Relaxed structures: GeSi5

Hydrostatic pressure was applied to GeSi5. The atoms and the lattice relaxed at each pressure.

GeSi5 (Imm2), relaxed in r2SCAN (VASP):
{"group": "Imm2", "cell": {"a": 3.872, "b": 11.61, "c": 5.472}, "sites": [["Ge", "2a", 0, 0, 0.5001], ["Si", "2b", 0, 0.5, 0.2566], ["Si", "4d", 0, 0.169, 0.2466], ["Si", "4d", 0, 0.3329, 0.5]]}

GeSi5 (Imm2), at 2 GPa, relaxed in r2SCAN (VASP):
{"group": "Imm2", "cell": {"a": 3.846, "b": 11.531, "c": 5.434}, "sites": [["Ge", "2a", 0, 0, 0.5], ["Si", "2b", 0, 0.5, 0.2565], ["Si", "4d", 0, 0.169, 0.2466], ["Si", "4d", 0, 0.3329, 0.5001]]}

GeSi5 (Imm2), at 4 GPa, relaxed in r2SCAN (VASP):
{"group": "Imm2", "cell": {"a": 3.822, "b": 11.458, "c": 5.4}, "sites": [["Ge", "2a", 0, 0, 0.4999], ["Si", "2b", 0, 0.5, 0.2565], ["Si", "4d", 0, 0.169, 0.2467], ["Si", "4d", 0, 0.3329, 0.5001]]}

GeSi5 (Imm2), at 6 GPa, relaxed in r2SCAN (VASP):
{"group": "Imm2", "cell": {"a": 3.8, "b": 11.391, "c": 5.369}, "sites": [["Ge", "2a", 0, 0, 0.4999], ["Si", "2b", 0, 0.5, 0.2564], ["Si", "4d", 0, 0.1689, 0.2467], ["Si", "4d", 0, 0.333, 0.5002]]}
